Relaxed structures: NbWMo3

Films of NbWMo3 with (110) faces were cut to different thicknesses. Each has the bulk's composition, and bare surfaces. The in-plane lattice was held at the bulk's, and all atoms relaxed.

NbWMo3 (I4mm), relaxed in PBEsol:
{"group": "I4mm", "cell": {"a": 3.158, "c": 15.845}, "sites": [["Mo", "2a", 0, 0, 0.2002], ["Mo", "2a", 0, 0, 0.3969], ["Mo", "2a", 0, 0, 0.8004], ["Nb", "2a", 0, 0, 0.9993], ["W", "2a", 0, 0, 0.6032]]}

The (110) surface of NbWMo3 (I4mm), 4.5 Å film, relaxed in r2SCAN:
10
Lattice="8.2973 0.0016 0 -1.2181 4.3262 0 0 0 15.2323" pbc="T T F"
Nb -0.609 2.163 6.49
Mo 1.593 0.449 6.614
Mo 4.639 1.306 6.595
Mo 2.445 3.023 6.628
W 5.481 3.878 6.624
Mo 3.054 0.86 8.604
W 6.09 1.715 8.608
Mo 0.984 2.612 8.618
Mo 4.03 3.469 8.638
Nb 0 0 8.743

The (110) surface of NbWMo3 (I4mm), 4.5 Å film, relaxed in PBEsol:
10
Lattice="8.2312 -0.0025 0 -1.2105 4.2992 0 0 0 15.2323" pbc="T T F"
Nb -0.602 2.15 6.505
Mo 1.573 0.443 6.618
Mo 4.6 1.295 6.6
Mo 2.425 3.003 6.634
W 5.44 3.852 6.622
Mo 3.031 0.853 8.598
W 6.045 1.702 8.61
Mo 0.968 2.592 8.614
Mo 3.995 3.445 8.632
Nb 0.003 0.001 8.728

The (110) surface of NbWMo3 (I4mm), 6.7 Å film, relaxed in r2SCAN:
15
Lattice="8.2973 0.0016 0 -1.2181 4.3262 0 0 0 17.4646" pbc="T T F"
Nb 7.685 2.164 6.43
Mo 1.605 0.452 6.57
Mo 4.641 1.307 6.585
Mo 2.444 3.023 6.598
W 5.469 3.874 6.586
Nb 0.015 0.004 8.732
Mo 3.067 0.864 8.732
W 6.123 1.724 8.732
Mo 0.952 2.603 8.732
Mo 4.008 3.463 8.732
Mo 1.605 0.452 10.895
Mo 4.641 1.307 10.88
Mo 2.444 3.023 10.867
W 5.469 3.874 10.879
Nb 7.685 2.164 11.035

The (110) surface of NbWMo3 (I4mm), 6.7 Å film, relaxed in PBEsol:
15
Lattice="8.2312 -0.0025 0 -1.2105 4.2992 0 0 0 17.4646" pbc="T T F"
Nb -0.605 2.15 6.446
Mo 1.588 0.447 6.587
Mo 4.599 1.295 6.599
Mo 2.424 3.003 6.613
W 5.427 3.848 6.594
Nb 0.014 0.004 8.732
Mo 3.041 0.856 8.732
W 6.081 1.712 8.732
Mo 0.936 2.583 8.732
Mo 3.974 3.439 8.732
Mo 1.588 0.447 10.878
Mo 4.599 1.295 10.866
Mo 2.424 3.003 10.852
W 5.427 3.848 10.871
Nb -0.605 2.15 11.019

The (110) surface of NbWMo3 (I4mm), 8.9 Å film, relaxed in r2SCAN:
20
Lattice="8.2973 0.0016 0 -1.2181 4.3262 0 0 0 19.6969" pbc="T T F"
Nb 7.68 2.162 6.442
Mo 1.602 0.451 6.566
Mo 4.632 1.304 6.59
Mo 2.453 3.025 6.603
W 5.467 3.874 6.586
Nb 0.015 0.004 8.707
Mo 3.07 0.864 8.718
W 6.115 1.722 8.72
Mo 0.966 2.607 8.717
Mo 4.005 3.462 8.728
Mo 1.575 0.443 10.98
Mo 4.614 1.299 10.969
Nb -0.594 2.167 10.99
Mo 2.461 3.027 10.979
W 5.506 3.885 10.977
Mo 3.062 0.862 13.094
W 6.076 1.711 13.111
Mo 0.993 2.614 13.131
Mo 4.023 3.467 13.107
Nb 7.071 4.325 13.255

The (110) surface of NbWMo3 (I4mm), 8.9 Å film, relaxed in PBEsol:
20
Lattice="8.2312 -0.0025 0 -1.2105 4.2992 0 0 0 19.6969" pbc="T T F"
Nb 7.621 2.146 6.466
Mo 1.587 0.447 6.59
Mo 4.591 1.293 6.608
Mo 2.434 3.005 6.624
W 5.423 3.847 6.601
Nb 0.015 0.004 8.715
Mo 3.045 0.857 8.729
W 6.072 1.71 8.728
Mo 0.95 2.587 8.726
Mo 3.969 3.438 8.737
Mo 1.555 0.438 10.971
Mo 4.575 1.288 10.959
Nb -0.59 2.154 10.982
Mo 2.44 3.007 10.968
W 5.467 3.859 10.969
Mo 3.04 0.856 13.073
W 6.028 1.697 13.096
Mo 0.982 2.597 13.107
Mo 3.986 3.442 13.089
Nb 7.016 4.295 13.231
